Relaxed structures: Zr3AgZn2

In Zr3AgZn2, one Zr atom in 12 (13-fold site) was replaced by V, Nb or Hf. All runs used one cell of 24 atoms, in which the atoms and the lattice relaxed.

Zr3AgZn2 (P4/mmm), relaxed in HSE06 (doubtful: it relaxed to a cell whose proportions differ from the given one's by over 8%):
{"group": "P4/mmm", "cell": {"a": 3.279, "c": 10.636}, "sites": [["Ag", "1d", 0.5, 0.5, 0.5], ["Zn", "2h", 0.5, 0.5, 0.1627], ["Zr", "1a", 0, 0, 0], ["Zr", "2g", 0, 0, 0.3213]]}

V substituting for Zr (13-fold site) in Zr3AgZn2 (P4/mmm), 1 in 12, spin-polarized, relaxed in PBEsol:
{"group": "I4mm", "cell": {"a": 6.056, "c": 23.414}, "sites": [["Ag", "8c", 0.2485, 0.2485, 0.2477], ["V", "2a", 0, 0, 0.1616], ["Zn", "8c", 0.2313, 0.2313, 0.0835], ["Zn", "8c", 0.2409, 0.2409, 0.419], ["Zr", "2a", 0, 0, 0.3356], ["Zr", "2a", 0, 0, 0.5052], ["Zr", "2a", 0, 0, 0.6575], ["Zr", "2a", 0, 0, 0.8378], ["Zr", "2a", 0, 0, 0.9959], ["Zr", "4b", 0, 0.5, 0.0013], ["Zr", "4b", 0, 0.5, 0.1621], ["Zr", "4b", 0, 0.5, 0.3395]]}

V substituting for Zr (13-fold site) in Zr3AgZn2 (P4/mmm), 1 in 12, spin-polarized, relaxed in HSE06:
{"group": "I4mm", "cell": {"a": 6.252, "c": 23.204}, "sites": [["Ag", "8c", 0.2487, 0.2487, 0.2478], ["V", "2a", 0, 0, 0.1617], ["Zn", "8c", 0.2389, 0.2389, 0.0833], ["Zn", "8c", 0.2463, 0.2463, 0.4182], ["Zr", "2a", 0, 0, 0.3354], ["Zr", "2a", 0, 0, 0.5028], ["Zr", "2a", 0, 0, 0.6588], ["Zr", "2a", 0, 0, 0.8368], ["Zr", "2a", 0, 0, 0.9988], ["Zr", "4b", 0, 0.5, 0.0018], ["Zr", "4b", 0, 0.5, 0.1628], ["Zr", "4b", 0, 0.5, 0.3396]]}

Nb substituting for Zr (13-fold site) in Zr3AgZn2 (P4/mmm), 1 in 12, relaxed in PBEsol:
{"group": "I4mm", "cell": {"a": 6.062, "c": 23.515}, "sites": [["Ag", "8c", 0.249, 0.249, 0.249], ["Nb", "2a", 0, 0, 0.1608], ["Zn", "8c", 0.2411, 0.2411, 0.0823], ["Zn", "8c", 0.2455, 0.2455, 0.4189], ["Zr", "2a", 0, 0, 0.3376], ["Zr", "2a", 0, 0, 0.5032], ["Zr", "2a", 0, 0, 0.6594], ["Zr", "2a", 0, 0, 0.839], ["Zr", "2a", 0, 0, 0.9987], ["Zr", "4b", 0, 0.5, 0.0002], ["Zr", "4b", 0, 0.5, 0.1614], ["Zr", "4b", 0, 0.5, 0.3387]]}

Nb substituting for Zr (13-fold site) in Zr3AgZn2 (P4/mmm), 1 in 12, relaxed in HSE06 (doubtful: it relaxed to a cell whose proportions differ from the given one's by over 8%):
{"group": "I4mm", "cell": {"a": 6.383, "c": 22.156}, "sites": [["Ag", "8c", 0.2401, 0.2401, 0.2492], ["Nb", "2a", 0, 0, 0.1567], ["Zn", "8c", 0.2422, 0.2422, 0.9183], ["Zn", "8c", 0.2457, 0.2457, 0.5826], ["Zr", "2a", 0, 0, 0.0036], ["Zr", "2a", 0, 0, 0.342], ["Zr", "2a", 0, 0, 0.4988], ["Zr", "2a", 0, 0, 0.6635], ["Zr", "2a", 0, 0, 0.8354], ["Zr", "4b", 0, 0.5, 0.1613], ["Zr", "4b", 0, 0.5, 0.3387], ["Zr", "4b", 0, 0.5, 0.4999]]}

Hf substituting for Zr (13-fold site) in Zr3AgZn2 (P4/mmm), 1 in 12, relaxed in PBEsol (doubtful: the k-mesh, or the interpolation on it, may be too coarse):
{"group": "I4mm", "cell": {"a": 6.243, "c": 22.467}, "sites": [["Ag", "8c", 0.2409, 0.2409, 0.7494], ["Hf", "2a", 0, 0, 0.1662], ["Zn", "8c", 0.2334, 0.2334, 0.0817], ["Zn", "8c", 0.2357, 0.2357, 0.4188], ["Zr", "2a", 0, 0, 0.3344], ["Zr", "2a", 0, 0, 0.5058], ["Zr", "2a", 0, 0, 0.6562], ["Zr", "2a", 0, 0, 0.8431], ["Zr", "2a", 0, 0, 0.9945], ["Zr", "4b", 0, 0.5, 0.0001], ["Zr", "4b", 0, 0.5, 0.1606], ["Zr", "4b", 0, 0.5, 0.3394]]}

Hf substituting for Zr (13-fold site) in Zr3AgZn2 (P4/mmm), 1 in 12, relaxed in HSE06 (doubtful: it relaxed to a cell whose proportions differ from the given one's by over 8%):
{"group": "I4mm", "cell": {"a": 6.556, "c": 21.234}, "sites": [["Ag", "8c", 0.2483, 0.2483, 0.2491], ["Hf", "2a", 0, 0, 0.1612], ["Zn", "8c", 0.248, 0.248, 0.0818], ["Zn", "8c", 0.2499, 0.2499, 0.4188], ["Zr", "2a", 0, 0, 0], ["Zr", "2a", 0, 0, 0.3398], ["Zr", "2a", 0, 0, 0.5011], ["Zr", "2a", 0, 0, 0.6609], ["Zr", "2a", 0, 0, 0.8391], ["Zr", "4b", 0, 0.5, 0.1605], ["Zr", "4b", 0, 0.5, 0.3393], ["Zr", "4b", 0, 0.5, 0.4998]]}
